Computed properties of Hf4Zr3C2N5 (I4mm)

The starting structure is that of HfN (Fm-3m), with 2/7 of the N replaced by C and 3/7 of the Hf replaced by Zr in one ordered arrangement.

How was it computed?
We optimised the atoms and lattice with plane-wave r2SCAN in our DFT code, keeping the symmetry. For comparison we relaxed it with PBEsol (our DFT code) and the machine-learned potential SevenNet-0.

Computing times, on virtual CPUs of a shared AMD EPYC server
Method | k-points | One run
r2SCAN (our DFT code) | 10×10×10 | 2.4 min on 2 CPUs
r2SCAN (VASP) | 10×10×10 | not given
PBEsol (our DFT code) | 10×10×10 | 73 s on 4 CPUs
r2SCAN+D3(BJ)-ATM (our DFT code) | 10×10×10 | 2.7 min on 1 CPU
SCAN+rVV10 (VASP) | 10×10×10 | not given
SevenNet-0 | n/a | under 1 s on 1 CPU
One run is the wall time to compute the 14-atom cell from scratch, at fixed geometry with those k-points, plus any analysis of its bands, orbitals and charges, which differs between methods.

The formation energy's elemental references include diamond-cubic C. The density of states is a broadened average over interpolated bands, and can be 20% or more from the value at the Fermi level itself.

Where are the atoms?
data_Hf4Zr3C2N5
_symmetry_space_group_name_H-M 'I4mm'
_symmetry_Int_Tables_number 107
_cell_length_a 3.239
_cell_length_b 3.239
_cell_length_c 32.145
_cell_angle_alpha 90
_cell_angle_beta 90
_cell_angle_gamma 90
loop_
_atom_site_label
_atom_site_fract_x
_atom_site_fract_y
_atom_site_fract_z
C1 0 0 0.0711
C2 0 0 0.2137
N1 0 0 0.6427
N2 0 0 0.7854
N3 0 0 0.3572
N4 0 0 0.9297
N5 0 0 0.5002
Zr1 0 0 0.2853
Zr2 0 0 0.8574
Zr3 0 0 0.4285
Hf1 0 0 0.0008
Hf2 0 0 0.5716
Hf3 0 0 0.1426
Hf4 0 0 0.7139

What does the calculation predict?
Formation energy (eV/atom): r2SCAN gives −1.734, PBEsol gives −1.684, SevenNet-0 gives −1.559
Bulk modulus (GPa): PBEsol gives 269, SevenNet-0 gives 252
Density of states within 0.4 eV of E_F (states/eV per atom): r2SCAN gives 0.26, PBEsol gives 0.27
Shear modulus (GPa): PBEsol gives 179, SevenNet-0 gives 115

What is known of its stability?
At 0 K, PBEsol finds no imaginary vibration at the zone centre.